Computed properties of Cd2MgBeS2Se2 (Pm)

Cd2MgBeS2Se2 was derived from CdZnSSe (Pmn21; itself made from CdSe by substitution) by replacing Zn by Be, then replacing 50% of the Be by Mg in an ordered pattern.

Structure relaxed by r2SCAN in our DFT code. Also run on that structure: the hybrid HSE06 (VASP). Relaxed separately: PBEsol (our DFT code).

Computing times, on virtual CPUs of a shared Intel Xeon server
Method | k-points | One run
r2SCAN (our DFT code) | 6×4×4 | 95 s on 1 CPU
PBEsol (our DFT code) | 6×4×4 | 75 s on 1 CPU
r2SCAN+D3(BJ) (our DFT code) | 6×4×4 | 70 s on 1 CPU
OFR2 (VASP) | 6×4×4 | not given
HSE06 (VASP) | 4×2×2 | not given
RS-DDH (VASP) | 4×2×2 | not given
One run is the wall time to compute the 8-atom cell from scratch, at fixed geometry with those k-points, plus any analysis of its bands, orbitals and charges, which differs between methods. One run of RS-DDH (VASP) leaves out the run for its permittivity.

The formation energy's elemental references include the S8 molecule.

{"space_group": "Pm (No. 6)", "abc_angstrom": [6.634, 4.026, 6.98], "angles": [90, 90.53, 90], "sites": [["S", "1b", 0.8935, 0.5, 0.1158], ["S", "1a", 0.3912, 0, 0.912], ["Mg", "1a", 0.4942, 0, 0.5831], ["Be", "1b", 0.9932, 0.5, 0.4015], ["Se", "1a", 0.8819, 0, 0.5491], ["Se", "1b", 0.3303, 0.5, 0.4265], ["Cd", "1b", 0.5111, 0.5, 0.0959], ["Cd", "1a", 0.0079, 0, 0.9161]]}

At 0 K, r2SCAN finds no imaginary vibration at the zone centre. Its r2SCAN energy of mixing from CdBeSSe and CdMgSSe in the Pmn21 structure is +18 meV/atom.

Property | r2SCAN | HSE06 | PBEsol
Band gap (eV) | 2.30 | 2.81 | 1.71
Formation energy (eV/atom) | −0.999 | n/a | −0.812
Volume per atom (Å³) | 23.30 | n/a | 22.81
Mean static permittivity | 8.6 | n/a | 9.0
Bulk modulus (GPa) | n/a | n/a | 59
Harmonic-mean electron mass (m_e) | 0.215 | n/a | 0.181

In r2SCAN the gap is direct; the valence edge is mainly Se p and S p.